Relaxed structures: GeSiN2O

In GeSiN2O, one Si atom in 6 was replaced by Al or Ga. All runs used one cell of 30 atoms, in which the atoms and the lattice relaxed.

GeSiN2O (Cm), relaxed in PBE (Quantum ESPRESSO):
{"group": "Cm", "cell": {"a": 5.673, "b": 9.165, "c": 5.033, "beta": 90.52}, "sites": [["Ge", "4b", 0.3514, 0.322, 0.725], ["N", "4b", 0.1388, 0.2015, 0.8912], ["N", "4b", 0.3889, 0.2727, 0.371], ["O", "2a", 0.1922, 0, 0.3034], ["O", "2a", 0.2368, 0.5, 0.7772], ["Si", "4b", 0.1565, 0.1736, 0.2298]]}

Al substituting for Si in GeSiN2O (Cm), 1 in 6, spin-polarized, relaxed in PBE (Quantum ESPRESSO):
30
Lattice="-2.8683 -4.6157 -5.0804 -2.8813 4.6366 -5.0918 5.7002 -0.0018 -5.0581" pbc="T T T"
O 0.971 0.007 -11.651
Si 0.841 -1.596 -11.304
Si 0.819 1.615 -11.337
N 0.754 -1.893 -9.601
N 0.756 1.916 -9.637
O -1.476 0.002 -9.063
Ge 1.985 -2.981 -8.762
Ge -0.872 -1.644 -8.767
Ge -0.855 1.647 -8.78
Ge 1.994 2.964 -8.737
N 2.175 -2.517 -6.963
N -3.514 -2.438 -6.965
N -0.666 -2.04 -6.96
N -0.584 2.078 -7.015
N -3.568 2.461 -7.024
N 2.196 2.487 -6.94
O 1.119 -0.019 -6.547
Si -1.993 -2.961 -6.261
Al -1.958 3.078 -6.253
Si 0.869 -1.61 -6.227
Si 0.885 1.579 -6.229
N -2.102 -2.708 -4.553
N 0.769 -1.919 -4.529
N 0.762 1.886 -4.524
N -2.075 2.766 -4.447
O -1.466 0.002 -3.899
O 4.239 -0.02 -3.887
Ge -0.859 -1.661 -3.689
Ge -0.861 1.663 -3.661
O 1.05 0.114 -1.617

Ga substituting for Si in GeSiN2O (Cm), 1 in 6, spin-polarized, relaxed in PBE (Quantum ESPRESSO):
30
Lattice="-2.8728 -4.6217 -5.0848 -2.885 4.651 -5.1046 5.7153 0.0033 -5.0706" pbc="T T T"
O 0.97 0.016 -11.659
Si 0.81 1.625 -11.359
Si 0.842 -1.589 -11.319
N 0.76 1.936 -9.661
N 0.756 -1.897 -9.616
O -1.461 0.006 -9.125
Ge 1.991 -2.982 -8.782
Ge -0.872 -1.635 -8.785
Ge -0.853 1.65 -8.807
Ge 1.986 2.98 -8.737
N -3.613 2.471 -7.055
N 2.168 -2.528 -6.976
N -3.523 -2.435 -6.963
N -0.673 -1.999 -6.967
N -0.56 2.048 -7.047
N 2.202 2.499 -6.945
O 1.162 -0.018 -6.535
Si -1.991 -2.949 -6.275
Si 0.872 -1.604 -6.234
Si 0.896 1.579 -6.236
Ga -1.953 3.071 -6.245
N -2.109 -2.714 -4.563
N 0.767 -1.931 -4.537
N 0.757 1.904 -4.534
N -2.075 2.792 -4.393
O -1.459 0.004 -3.922
O 4.252 -0.017 -3.901
Ge -0.863 -1.664 -3.703
Ge -0.853 1.659 -3.652
O 1.094 0.161 -1.7
